Relaxed structures: TbAl2

In TbAl2, a fraction x of the Tb atoms was replaced by Y. Every composition used one cell of 12 atoms with 4 of these sites, and the atoms and the lattice relaxed.

TbAl2 (I41/amd), spin-polarized, relaxed in PBEsol (VASP):
{"group": "I4_1/amd", "origin": 2, "cell": {"a": 5.503, "c": 7.784}, "sites": [["Al", "8c", 0, 0, 0], ["Tb", "4b", 0, 0.25, 0.375]]}

YAl2 (I41/amd), relaxed in PBEsol (VASP):
{"group": "I4_1/amd", "origin": 2, "cell": {"a": 5.523, "c": 7.807}, "sites": [["Al", "8c", 0, 0, 0], ["Y", "4b", 0, 0.25, 0.375]]}

YAl2 (I41/amd), relaxed in SOGGA (VASP):
{"group": "I4_1/amd", "origin": 2, "cell": {"a": 5.513, "c": 7.795}, "sites": [["Al", "8c", 0, 0, 0], ["Y", "4b", 0, 0.25, 0.375]]}

YAl2 (I41/amd), relaxed in r2SCAN (VASP):
{"group": "I4_1/amd", "origin": 2, "cell": {"a": 5.552, "c": 7.849}, "sites": [["Al", "8c", 0, 0, 0], ["Y", "4b", 0, 0.25, 0.375]]}

YAl2 (I41/amd), relaxed in mBEEF (VASP):
{"group": "I4_1/amd", "origin": 2, "cell": {"a": 5.552, "c": 7.849}, "sites": [["Al", "8c", 0, 0, 0], ["Y", "4b", 0, 0.25, 0.375]]}
